Tetragonal Cs2CuMnI6 from first principles

Cs2CuMnI6 was derived from Cs2CuMnCl6 (I4/mmm) by replacing Cl by I.

Method
Our DFT code relaxed the cell in r2SCAN, with our DFT code's soft PAW datasets, plane waves to 500 eV, Gaussian smearing of 0.02 eV. That geometry also served for the hybrid HSE06 (our DFT code). A copy was also relaxed with PBEsol (our DFT code).

Computing times, on virtual CPUs of a shared AMD EPYC server
Method | k-points | One run
r2SCAN (our DFT code) | 5×5×5 | 1.9 min on 2 CPUs
r2SCAN (VASP) | 5×5×5 | not given
PBEsol (our DFT code) | 5×5×5 | 2.1 min on 1 CPU
TM (VASP) | 5×5×5 | not given
r2SCAN+rVV10 (our DFT code) | 5×5×5 | 72 s on 2 CPUs
HSE06 (our DFT code) | 3×3×3 | 84 s on 4 CPUs
M06-SX (VASP) | 3×3×3 | not given
HSE06 (VASP) | 3×3×3 | not given
PBEsol+DMFT (w2dynamics) | 6×6×6 | not given
One run is the wall time to compute the 10-atom cell from scratch, at fixed geometry with those k-points, plus any analysis of its bands, orbitals and charges, which differs between methods. DMFT's k-points and times are for primitive cells, which can have fewer atoms, and one run covers its bands and all the iterations of its loop.

A machine-learned potential finds that this structure, once disturbed, distorts and gains at least 6 meV per atom. Spin-orbit coupling is left out of the properties listed below, though the crystal holds I. The formation energy's elemental references include the I2 molecule and antiferromagnetic fcc Mn. Bulk Cs2CuMnI6 was computed with parallel spins. At its relaxed geometry under PBEsol, the lower of two antiparallel starts ends about 15 meV per magnetic atom higher, and no other order was tried.

Structure
Tetragonal, I4/mmm (No. 139), with a = 8.329 Å, c = 11.489 Å
I 4e (0, 0, 0.2179), 8h (0.270, 0.270, 0)
Mn 2b (0, 0, 1/2)
Cu 2a (0, 0, 0)
Cs 4d (0, 1/2, 1/4)

Stability
At 0 K, PBEsol finds it unstable, with imaginary vibration at the zone centre (down to 30i cm⁻¹).

Properties
Property | r2SCAN | HSE06 | PBEsol
Band gap (eV) | 0.14 | 0.40 | 0.24
Formation energy (eV/atom) | −1.150 | n/a | −0.957
Spin moment per atom (μB) | 0.40 | 0.40 | 0.40
Volume per atom (Å³) | 39.85 | n/a | 36.43
Bulk modulus (GPa) | n/a | n/a | 13
Shear modulus (GPa) | n/a | n/a | 8

The r2SCAN gap is so narrow that the bands may be crossed or inverted. The machine-learned potential SevenNet-0 disagrees on the volume per atom, giving 42.68 Å³. Dynamical mean-field theory (PBEsol+DMFT in w2dynamics; U = 6.8 eV and J = 0.76 eV on Mn d; a static U of 3 eV on I p) describes the paramagnet at 600 K. Such results depend on U and J, and a gap is typically 0.6 eV off. The paramagnet is an insulator, whose states are 3% Mn d just below the gap and 14% just above. It has a gap of about 0.3 eV and unscreened d moments of up to 4.5 μB.